Relaxed structures: SrPd5Bi2

The outermost plane of Bi on both faces of a (001) film of SrPd5Bi2 was replaced by As, Sb or Pb. The film has 16 atoms in its cell. They relaxed, at the in-plane lattice that an earlier step gave it.

A (001) film of SrPd5Bi2, about 12 Å thick (on the ordered crystal's own axes), relaxed in PBEsol (our DFT code):
16
Lattice="6.9778 0 0 0 4.15 0 0 0 24.1885" pbc="T T F"
Bi 0 2.075 6.552
Pd 1.339 0 7.877
Pd 5.639 0 7.877
Sr 3.489 2.075 8.989
Pd 0 2.075 9.25
Pd 1.368 0 10.586
Pd 5.61 0 10.586
Bi 0 2.075 11.989
Bi 3.489 0 12.199
Pd 2.121 2.075 13.603
Pd 4.857 2.075 13.603
Pd 3.489 0 14.939
Sr 0 0 15.2
Pd 2.15 2.075 16.311
Pd 4.828 2.075 16.311
Bi 3.489 0 17.637

A (001) film of SrPd5Bi2, about 12 Å thick (on the ordered crystal's own axes), relaxed in r2SCAN (our DFT code):
16
Lattice="6.9778 0 0 0 4.15 0 0 0 24.1885" pbc="T T F"
Bi 0 2.075 6.482
Pd 1.352 0 7.81
Pd 5.626 0 7.81
Sr 3.489 2.075 8.932
Pd 0 2.075 9.197
Pd 1.382 0 10.554
Pd 5.596 0 10.554
Bi 0 2.075 11.971
Bi 3.489 0 12.218
Pd 2.107 2.075 13.634
Pd 4.871 2.075 13.634
Pd 3.489 0 14.991
Sr 0 0 15.256
Pd 2.137 2.075 16.378
Pd 4.84 2.075 16.378
Bi 3.489 0 17.706

A (001) film of SrPd5Bi2, about 12 Å thick (on the ordered crystal's own axes), relaxed in AM05 (SIESTA):
16
Lattice="6.9778 0 0 0 4.15 0 0 0 24.1885" pbc="T T F"
Bi 0 2.075 6.462
Pd 1.34 0 7.843
Pd 5.637 0 7.843
Sr 3.489 2.075 9.016
Pd 0 2.075 9.198
Pd 1.361 0 10.529
Pd 5.617 0 10.529
Bi 0 2.075 11.985
Bi 3.489 0 12.203
Pd 2.128 2.075 13.66
Pd 4.849 2.075 13.66
Pd 3.489 0 14.99
Sr 0 0 15.172
Pd 2.149 2.075 16.345
Pd 4.829 2.075 16.345
Bi 3.489 0 17.727

A (001) film of SrPd5Bi2, about 12 Å thick (on the ordered crystal's own axes), with As for the outermost Bi, relaxed in PBEsol (our DFT code):
16
Lattice="6.9778 0 0 0 4.15 0 0 0 24.0859" pbc="T T F"
As 0 2.075 6.859
Pd 1.307 0 7.696
Pd 5.671 0 7.696
Sr 3.489 2.075 8.973
Pd 0 2.075 9.191
Pd 1.367 0 10.464
Pd 5.61 0 10.464
Bi 0 2.075 11.955
Bi 3.489 0 12.13
Pd 2.121 2.075 13.622
Pd 4.856 2.075 13.622
Pd 3.489 0 14.895
Sr 0 0 15.113
Pd 2.182 2.075 16.39
Pd 4.796 2.075 16.39
As 3.489 0 17.227

A (001) film of SrPd5Bi2, about 12 Å thick (on the ordered crystal's own axes), with As for the outermost Bi, relaxed in r2SCAN (our DFT code):
16
Lattice="6.9778 0 0 0 4.15 0 0 0 24.0859" pbc="T T F"
As 0 2.075 6.804
Pd 1.322 0 7.616
Pd 5.656 0 7.616
Sr 3.489 2.075 8.92
Pd 0 2.075 9.14
Pd 1.38 0 10.431
Pd 5.598 0 10.431
Bi 0 2.075 11.942
Bi 3.489 0 12.144
Pd 2.109 2.075 13.654
Pd 4.869 2.075 13.654
Pd 3.489 0 14.946
Sr 0 0 15.166
Pd 2.167 2.075 16.47
Pd 4.811 2.075 16.47
As 3.489 0 17.282

A (001) film of SrPd5Bi2, about 12 Å thick (on the ordered crystal's own axes), with As for the outermost Bi, relaxed in AM05 (SIESTA):
16
Lattice="6.9778 0 0 0 4.15 0 0 0 24.0859" pbc="T T F"
As 0 2.075 6.771
Pd 1.311 0 7.679
Pd 5.667 0 7.679
Sr 3.489 2.075 8.985
Pd 0 2.075 9.14
Pd 1.362 0 10.413
Pd 5.616 0 10.413
Bi 0 2.075 11.948
Bi 3.489 0 12.138
Pd 2.127 2.075 13.673
Pd 4.851 2.075 13.673
Pd 3.489 0 14.946
Sr 0 0 15.101
Pd 2.178 2.075 16.406
Pd 4.799 2.075 16.406
As 3.489 0 17.315

A (001) film of SrPd5Bi2, about 12 Å thick (on the ordered crystal's own axes), with Sb for the outermost Bi, relaxed in PBEsol (our DFT code):
16
Lattice="6.9778 0 0 0 4.15 0 0 0 24.0859" pbc="T T F"
Sb 0 2.075 6.628
Pd 1.331 0 7.775
Pd 5.647 0 7.775
Sr 3.489 2.075 8.947
Pd 0 2.075 9.196
Pd 1.368 0 10.505
Pd 5.61 0 10.505
Bi 0 2.075 11.948
Bi 3.489 0 12.138
Pd 2.121 2.075 13.581
Pd 4.857 2.075 13.581
Pd 3.489 0 14.89
Sr 0 0 15.138
Pd 2.158 2.075 16.311
Pd 4.82 2.075 16.311
Sb 3.489 0 17.458

A (001) film of SrPd5Bi2, about 12 Å thick (on the ordered crystal's own axes), with Sb for the outermost Bi, relaxed in r2SCAN (our DFT code):
16
Lattice="6.9778 0 0 0 4.15 0 0 0 24.0859" pbc="T T F"
Sb 0 2.075 6.562
Pd 1.345 0 7.704
Pd 5.633 0 7.704
Sr 3.489 2.075 8.892
Pd 0 2.075 9.142
Pd 1.382 0 10.473
Pd 5.596 0 10.473
Bi 0 2.075 11.93
Bi 3.489 0 12.156
Pd 2.107 2.075 13.613
Pd 4.871 2.075 13.613
Pd 3.489 0 14.944
Sr 0 0 15.194
Pd 2.144 2.075 16.382
Pd 4.834 2.075 16.382
Sb 3.489 0 17.524

A (001) film of SrPd5Bi2, about 12 Å thick (on the ordered crystal's own axes), with Sb for the outermost Bi, relaxed in AM05 (SIESTA):
16
Lattice="6.9778 0 0 0 4.15 0 0 0 24.0859" pbc="T T F"
Sb 0 2.075 6.541
Pd 1.333 0 7.746
Pd 5.645 0 7.746
Sr 3.489 2.075 8.972
Pd 0 2.075 9.144
Pd 1.361 0 10.449
Pd 5.617 0 10.449
Bi 0 2.075 11.942
Bi 3.489 0 12.144
Pd 2.128 2.075 13.637
Pd 4.849 2.075 13.637
Pd 3.489 0 14.942
Sr 0 0 15.114
Pd 2.156 2.075 16.34
Pd 4.822 2.075 16.34
Sb 3.489 0 17.545

A (001) film of SrPd5Bi2, about 12 Å thick (on the ordered crystal's own axes), with Pb for the outermost Bi, relaxed in PBEsol (our DFT code):
16
Lattice="6.9778 0 0 0 4.15 0 0 0 24.0859" pbc="T T F"
Pb 0 2.075 6.468
Pd 1.345 0 7.822
Pd 5.633 0 7.822
Sr 3.489 2.075 8.994
Pd 0 2.075 9.174
Pd 1.362 0 10.527
Pd 5.616 0 10.527
Bi 0 2.075 11.936
Bi 3.489 0 12.149
Pd 2.127 2.075 13.559
Pd 4.851 2.075 13.559
Pd 3.489 0 14.912
Sr 0 0 15.092
Pd 2.144 2.075 16.264
Pd 4.833 2.075 16.264
Pb 3.489 0 17.618

A (001) film of SrPd5Bi2, about 12 Å thick (on the ordered crystal's own axes), with Pb for the outermost Bi, relaxed in r2SCAN (our DFT code):
16
Lattice="6.9778 0 0 0 4.15 0 0 0 24.0859" pbc="T T F"
Pb 0 2.075 6.372
Pd 1.361 0 7.731
Pd 5.617 0 7.731
Sr 3.489 2.075 8.946
Pd 0 2.075 9.095
Pd 1.37 0 10.477
Pd 5.608 0 10.477
Bi 0 2.075 11.925
Bi 3.489 0 12.161
Pd 2.119 2.075 13.609
Pd 4.858 2.075 13.609
Pd 3.489 0 14.991
Sr 0 0 15.14
Pd 2.128 2.075 16.355
Pd 4.85 2.075 16.355
Pb 3.489 0 17.714

A (001) film of SrPd5Bi2, about 12 Å thick (on the ordered crystal's own axes), with Pb for the outermost Bi, relaxed in AM05 (SIESTA):
16
Lattice="6.9778 0 0 0 4.15 0 0 0 24.0859" pbc="T T F"
Pb 0 2.075 6.355
Pd 1.345 0 7.776
Pd 5.633 0 7.776
Sr 3.489 2.075 9.016
Pd 0 2.075 9.108
Pd 1.354 0 10.458
Pd 5.624 0 10.458
Bi 0 2.075 11.933
Bi 3.489 0 12.153
Pd 2.135 2.075 13.628
Pd 4.843 2.075 13.628
Pd 3.489 0 14.978
Sr 0 0 15.07
Pd 2.144 2.075 16.31
Pd 4.834 2.075 16.31
Pb 3.489 0 17.731
